Relaxed structures: MnFe2Ni3

Biaxial strain was applied to MnFe2Ni3 in the (001) plane. Positive strain is tensile. Indices refer to the conventional cell of the ordered crystal (P2/m). On the tetragonal axes of the simpler crystal in which Mn and Fe aren't told apart, (001) is of the type {101}. The atoms and the rest of the lattice relaxed, so that the only stress is the imposed one.

MnFe2Ni3 (P2/m), -0.75% biaxial strain in the (001) plane, spin-polarized, relaxed in PBEsol (VASP):
{"group": "P2/m", "cell": {"a": 4.285, "b": 2.444, "c": 6.098, "beta": 90.8}, "sites": [["Fe", "2m", 0.3372, 0, 0.8351], ["Mn", "1c", 0, 0, 0.5], ["Ni", "1h", 0.5, 0.5, 0.5], ["Ni", "2n", 0.1639, 0.5, 0.1669]]}

MnFe2Ni3 (P2/m), -1.5% biaxial strain in the (001) plane, spin-polarized, relaxed in PBEsol (VASP):
{"group": "P2/m", "cell": {"a": 4.253, "b": 2.425, "c": 6.112, "beta": 91.02}, "sites": [["Fe", "2m", 0.3357, 0, 0.8345], ["Mn", "1c", 0, 0, 0.5], ["Ni", "1h", 0.5, 0.5, 0.5], ["Ni", "2n", 0.1648, 0.5, 0.1671]]}

MnFe2Ni3 (P2/m), -2.25% biaxial strain in the (001) plane, spin-polarized, relaxed in PBEsol (VASP):
{"group": "P2/m", "cell": {"a": 4.221, "b": 2.407, "c": 6.128, "beta": 91.21}, "sites": [["Fe", "2m", 0.3346, 0, 0.8339], ["Mn", "1c", 0, 0, 0.5], ["Ni", "1h", 0.5, 0.5, 0.5], ["Ni", "2n", 0.1655, 0.5, 0.1672]]}

MnFe2Ni3 (P2/m), -2.25% biaxial strain in the (001) plane, other dimensions held, spin-polarized, relaxed in PBEsol (VASP):
{"group": "P2/m", "cell": {"a": 4.22, "b": 2.407, "c": 6.08, "beta": 90.61}, "sites": [["Fe", "2m", 0.3343, 0, 0.8337], ["Mn", "1c", 0, 0, 0.5], ["Ni", "1h", 0.5, 0.5, 0.5], ["Ni", "2n", 0.1657, 0.5, 0.1672]]}
